Relaxed structures: PtNiSi

Films of PtNiSi with (100) faces were cut to different thicknesses. Each has the bulk's composition, and bare surfaces. Indices refer to the conventional cell of the ordered crystal (I-4m2). On the cubic axes of the simpler crystal in which Ni and Pt aren't told apart, (100) is of the type {110}. The in-plane lattice was held at the bulk's, and all atoms relaxed.

PtNiSi (I-4m2), relaxed in PBEsol:
{"group": "I-4m2", "cell": {"a": 3.893, "c": 5.436}, "sites": [["Ni", "2d", 0, 0.5, 0.75], ["Pt", "2c", 0, 0.5, 0.25], ["Si", "2a", 0, 0, 0]]}

The (100) surface of PtNiSi (I-4m2), 3.9 Å film, relaxed in PBEsol:
6
Lattice="3.894 0 0 0 5.4316 0 0 0 14.9399" pbc="T T F"
Pt 0 1.386 6.549
Si 1.947 2.736 6.46
Ni 0 4.026 6.628
Ni 1.947 1.31 8.312
Pt 1.947 4.102 8.391
Si 0 0.02 8.48

The (100) surface of PtNiSi (I-4m2), 5.8 Å film, relaxed in PBEsol:
9
Lattice="3.894 0 0 0 5.4316 0 0 0 16.8798" pbc="T T F"
Si 1.947 2.723 6.484
Pt 0 1.4 6.561
Ni 0 4.007 6.654
Si 0 0.022 8.44
Ni 1.947 1.351 8.44
Pt 1.947 4.094 8.44
Ni 0 4.007 10.226
Pt 0 1.4 10.319
Si 1.947 2.723 10.395

The (100) surface of PtNiSi (I-4m2), 7.8 Å film, relaxed in PBEsol:
12
Lattice="3.894 0 0 0 5.4316 0 0 0 18.8196" pbc="T T F"
Si 1.947 2.72 6.446
Pt 0 1.397 6.563
Ni 0 4.008 6.634
Si 0 0.013 8.443
Pt 1.947 4.083 8.436
Ni 1.947 1.358 8.462
Pt 0 1.367 10.383
Si 1.947 2.729 10.377
Ni 0 4.074 10.358
Ni 1.947 1.292 12.186
Pt 1.947 4.113 12.256
Si 0 0.004 12.374

The (100) surface of PtNiSi (I-4m2), 9.7 Å film, relaxed in PBEsol:
15
Lattice="3.894 0 0 0 5.4316 0 0 0 20.7595" pbc="T T F"
Si 1.947 2.723 6.441
Pt 0 1.399 6.558
Ni 0 4.009 6.637
Si 0 0.01 8.426
Ni 1.947 1.355 8.447
Pt 1.947 4.075 8.442
Pt 0 1.36 10.38
Si 1.947 2.717 10.38
Ni 0 4.087 10.38
Si 0 0.01 12.333
Ni 1.947 1.355 12.312
Pt 1.947 4.075 12.318
Ni 0 4.009 14.123
Pt 0 1.399 14.202
Si 1.947 2.723 14.319
